Crystal record: Nb3Zr2W3 (Immm)

Nb3Zr2W3 was derived from Nb3V2W3 (Immm) by replacing V by Zr.

We optimised the atoms and lattice with plane-wave r2SCAN, keeping the symmetry. For comparison we relaxed it with the hybrid HSE06 and PBEsol.

Computing times, on virtual CPUs of a shared AMD EPYC server
Method | k-points | One run
r2SCAN | 12×12×12 | 2.7 min on 2 CPUs
PBEsol | 12×12×12 | 2.7 min on 1 CPU
HSE06 | 10×10×10 | 76 s on 16 CPUs
HISS | 10×10×10 | 2 min on 16 CPUs
One run is the wall time to compute the 8-atom cell from scratch, at fixed geometry with those k-points, plus any analysis of its bands, orbitals and charges, which differs between methods.

HSE06 tends to make a metal's bands too wide and its moments too large, so a GGA is often nearer to measurement. The density of states is a broadened average over interpolated bands, and can be 20% or more from the value at the Fermi level itself.

The crystal is orthorhombic (Immm). Its primitive cell in POSCAR format:
Nb3Zr2W3
1.0
-3.2835 0 0
0 4.7531 0
1.6418 -2.3765 -9.2872
Zr Nb W
2 3 3
Direct
0.7581 0.7581 0.5161
0.2419 0.2419 0.4839
0 0 0
0.1172 0.6172 0.2344
0.8828 0.3828 0.7656
0.5 0.5 0
0.3827 0.8827 0.7655
0.6173 0.1173 0.2345

Property | Method and value
Formation energy (eV/atom) | r2SCAN gives 0.097, HSE06 gives 0.119, PBEsol gives 0.070
Volume per atom (Å³) | r2SCAN gives 18.12, HSE06 gives 18.04, PBEsol gives 17.60
Bulk modulus (GPa) | r2SCAN gives 171, PBEsol gives 181
Density of states at E_F (states/eV per atom) | r2SCAN gives 1.00, HSE06 gives 0.77, PBEsol gives 1.07
Shear modulus (GPa) | r2SCAN gives 43, PBEsol gives 49
Debye temperature from elasticity (K) | r2SCAN gives 247, PBEsol gives 262

It has no band gap in r2SCAN, and the states at the Fermi level are mainly W d, Zr d and Nb d. It has none in HSE06 or HISS either.

At 0 K, PBEsol finds no imaginary vibration at the zone centre. In r2SCAN it is unstable against its elements.